Computed properties of Ba2SrAu3O6 (C2/m)

Ba2SrAu3O6 was derived from BaAuO2 (R-3m) by replacing 33.3% of the Ba by Sr in an ordered pattern.

Method
Our DFT code relaxed the cell in r2SCAN, with our DFT code's soft PAW datasets, plane waves to 500 eV, Gaussian smearing of 0.1 eV. A copy was also relaxed with the hybrid HSE06 (our DFT code) and PBEsol (our DFT code).

Computing times, on virtual CPUs of a shared AMD EPYC server
Method | k-points | One run
r2SCAN (our DFT code) | 5×5×5 | 75 s on 1 CPU
PBEsol (our DFT code) | 5×5×5 | 60 s on 1 CPU
mBEEF (VASP) | 5×5×5 | not given
r2SCAN+D3(BJ)-ATM (our DFT code) | 5×5×5 | 55 s on 1 CPU
HSE06 (our DFT code) | 5×5×5 | 75 s on 6 CPUs
HSE03 (our DFT code) | 5×5×5 | 64 s on 6 CPUs
One run is the wall time to compute the 12-atom cell from scratch, at fixed geometry with those k-points, plus any analysis of its bands, orbitals and charges, which differs between methods.

HSE06 tends to make a metal's bands too wide and its moments too large, so a GGA is often nearer to measurement. The density of states is a broadened average over interpolated bands, and can be 20% or more from the value at the Fermi level itself. A review of the runs doubts the density of states and band gap from HSE06 (our DFT code) and HSE03 (our DFT code), as the run may have ended in a false, metastable or unconverged electronic or spin state.

Structure
The crystal is monoclinic (C2/m). Its primitive cell in extended XYZ format, in Å:
12
Lattice="0 -2.3788 6.0181 6.1706 3.564 -0.0016 -6.1706 3.564 -0.0016" pbc="T T T"
O 4.211 2.429 1.096
O -4.211 2.429 1.096
O 0 2.269 1.099
O 0 2.48 4.915
O 4.211 2.321 4.919
O -4.211 2.321 4.919
Sr 0 0 0
Ba -2.059 3.564 -0.002
Ba 2.059 3.564 -0.002
Au 4.221 2.375 3.007
Au -4.221 2.375 3.007
Au 0 2.375 3.007

Properties
Property | Method and value
Formation energy (eV/atom) | r2SCAN gives −1.493, HSE06 gives −1.226, PBEsol gives −1.408
Volume per atom (Å³) | r2SCAN gives 22.05, HSE06 gives 22.19, PBEsol gives 21.47
Bulk modulus (GPa) | PBEsol gives 55
Density of states within 0.4 eV of E_F (states/eV per atom) | r2SCAN gives 1.12, HSE06 gives 0.73, PBEsol gives 1.07

It has no band gap in r2SCAN, and the states at the Fermi level are mainly O p and Au d. It has none in HSE06 or HSE03 either.

Stability
At 0 K, r2SCAN finds no imaginary vibration at the zone centre, though the machine-learned potential SevenNet-0 finds it unstable, with imaginary vibration at the zone centre (down to 25i cm⁻¹).